Relaxed structures: V2CAs

Films of V2CAs with (11-20) faces were cut to different thicknesses. Each has the bulk's composition, and bare surfaces. Indices refer to the conventional cell of the ordered crystal (P63/mmc). The in-plane lattice was held at the bulk's, and all atoms relaxed.

The (11-20) surface of V2CAs (P63/mmc), 4.6 Å film, relaxed in r2SCAN (VASP):
24
Lattice="11.2474 0 0 0 5.3922 0 0 0 16.0719" pbc="T T F"
As 2.812 0.599 6.129
As 8.436 4.793 6.129
C 0 2.696 6.591
C 5.624 2.696 6.591
V 6.607 1.001 6.668
V 10.264 1.001 6.668
V 0.983 4.391 6.668
V 4.64 4.391 6.668
C 0 0 8.036
C 5.624 0 8.036
V 1.176 1.765 8.036
V 4.448 1.765 8.036
As 8.436 1.784 8.036
As 2.812 3.608 8.036
V 6.799 3.627 8.036
V 10.072 3.627 8.036
V 6.607 1.001 9.404
V 10.264 1.001 9.404
V 0.983 4.391 9.404
V 4.64 4.391 9.404
C 0 2.696 9.481
C 5.624 2.696 9.481
As 2.812 0.599 9.943
As 8.436 4.793 9.943

The (11-20) surface of V2CAs (P63/mmc), 4.6 Å film, relaxed in PBEsol (Quantum ESPRESSO):
24
Lattice="11.302 0 0 0 5.3203 0 0 0 16.0719" pbc="T T F"
As 2.826 0.633 6.225
As 8.477 4.687 6.225
C 0 2.66 6.596
C 5.651 2.66 6.596
V 6.636 0.985 6.679
V 10.317 0.985 6.679
V 0.985 4.336 6.679
V 4.666 4.336 6.679
C 0 0 8.036
C 5.651 0 8.036
V 1.172 1.744 8.036
V 4.479 1.744 8.036
As 8.477 1.742 8.036
As 2.826 3.578 8.036
V 6.823 3.576 8.036
V 10.13 3.576 8.036
V 6.636 0.985 9.393
V 10.317 0.985 9.393
V 0.985 4.336 9.393
V 4.666 4.336 9.393
C 0 2.66 9.475
C 5.651 2.66 9.475
As 2.826 0.633 9.847
As 8.477 4.687 9.847

The (11-20) surface of V2CAs (P63/mmc), 6.1 Å film, relaxed in r2SCAN (VASP):
32
Lattice="11.2474 0 0 0 5.3922 0 0 0 17.6079" pbc="T T F"
As 2.812 0.59 6.06
As 8.436 4.802 6.06
C 0 2.696 6.566
C 5.624 2.696 6.566
V 6.608 0.975 6.668
V 10.263 0.975 6.668
V 0.985 4.417 6.668
V 4.639 4.417 6.668
V 1.095 1.792 8.033
V 4.529 1.792 8.033
As 8.436 1.8 8.007
As 2.812 3.592 8.007
V 6.719 3.601 8.033
V 10.152 3.601 8.033
C 0 0 8.08
C 5.624 0 8.08
C 0 2.696 9.527
C 5.624 2.696 9.527
As 2.812 0.896 9.601
V 6.719 0.905 9.575
V 10.152 0.905 9.575
V 1.095 4.488 9.575
V 4.529 4.488 9.575
As 8.436 4.496 9.601
V 0.985 1.721 10.939
V 4.639 1.721 10.939
V 6.608 3.671 10.939
V 10.263 3.671 10.939
C 0 0 11.042
C 5.624 0 11.042
As 8.436 2.106 11.548
As 2.812 3.286 11.548

The (11-20) surface of V2CAs (P63/mmc), 6.1 Å film, relaxed in PBEsol (Quantum ESPRESSO):
32
Lattice="11.302 0 0 0 5.3203 0 0 0 17.6079" pbc="T T F"
As 2.826 0.633 6.183
As 8.477 4.688 6.183
C 0 2.66 6.583
C 5.651 2.66 6.583
V 6.638 0.96 6.693
V 10.315 0.96 6.693
V 0.987 4.36 6.693
V 4.664 4.36 6.693
V 1.097 1.764 8.046
V 4.554 1.764 8.046
As 8.477 1.77 8.007
As 2.826 3.55 8.007
V 6.748 3.556 8.046
V 10.205 3.556 8.046
C 0 0 8.089
C 5.651 0 8.089
C 0 2.66 9.519
C 5.651 2.66 9.519
As 2.826 0.89 9.6
V 6.748 0.896 9.562
V 10.205 0.896 9.562
V 1.097 4.424 9.562
V 4.554 4.424 9.562
As 8.477 4.43 9.6
V 0.987 1.7 10.915
V 4.664 1.7 10.915
V 6.638 3.62 10.915
V 10.315 3.62 10.915
C 0 0 11.025
C 5.651 0 11.025
As 8.477 2.027 11.425
As 2.826 3.293 11.425

The (11-20) surface of V2CAs (P63/mmc), 7.7 Å film, relaxed in r2SCAN (VASP):
40
Lattice="11.2474 0 0 0 5.3922 0 0 0 19.1438" pbc="T T F"
As 2.812 0.564 6.011
As 8.436 4.828 6.011
V 6.602 0.983 6.643
V 10.269 0.983 6.643
C 0 2.696 6.563
C 5.624 2.696 6.563
V 0.979 4.409 6.643
V 4.645 4.409 6.643
As 8.436 1.805 7.972
As 2.812 3.587 7.972
C 0 0 8.052
C 5.624 0 8.052
V 1.078 1.802 8.063
V 4.546 1.802 8.063
V 6.701 3.59 8.063
V 10.17 3.59 8.063
As 2.812 0.88 9.572
V 6.668 0.888 9.572
V 10.203 0.888 9.572
C 0 2.696 9.572
C 5.624 2.696 9.572
V 1.044 4.504 9.572
V 4.579 4.504 9.572
As 8.436 4.512 9.572
C 0 0 11.092
C 5.624 0 11.092
V 1.078 1.802 11.081
V 4.546 1.802 11.081
V 6.701 3.59 11.081
V 10.17 3.59 11.081
As 8.436 1.805 11.172
As 2.812 3.587 11.172
V 6.602 0.983 12.501
V 10.269 0.983 12.501
V 0.979 4.409 12.501
V 4.645 4.409 12.501
C 0 2.696 12.581
C 5.624 2.696 12.581
As 2.812 0.564 13.133
As 8.436 4.828 13.133

The (11-20) surface of V2CAs (P63/mmc), 7.7 Å film, relaxed in PBEsol (Quantum ESPRESSO):
40
Lattice="11.302 0 0 0 5.3203 0 0 0 19.1438" pbc="T T F"
As 2.826 0.632 6.182
As 8.477 4.689 6.182
C 0 2.66 6.588
C 5.651 2.66 6.588
V 6.632 0.967 6.68
V 10.321 0.967 6.68
V 0.981 4.353 6.68
V 4.67 4.353 6.68
As 8.477 1.77 7.987
As 2.826 3.55 7.987
C 0 0 8.075
C 5.651 0 8.075
V 1.082 1.776 8.076
V 4.569 1.776 8.076
V 6.733 3.544 8.076
V 10.22 3.544 8.076
As 2.826 0.869 9.572
V 6.691 0.886 9.572
V 10.263 0.886 9.572
C 0 2.66 9.572
C 5.651 2.66 9.572
V 1.039 4.435 9.572
V 4.612 4.435 9.572
As 8.477 4.451 9.572
C 0 0 11.069
C 5.651 0 11.069
V 1.082 1.776 11.068
V 4.569 1.776 11.068
V 6.733 3.544 11.068
V 10.22 3.544 11.068
As 8.477 1.77 11.157
As 2.826 3.55 11.157
V 6.632 0.967 12.464
V 10.321 0.967 12.464
V 0.981 4.353 12.464
V 4.67 4.353 12.464
C 0 2.66 12.556
C 5.651 2.66 12.556
As 2.826 0.632 12.962
As 8.477 4.689 12.962
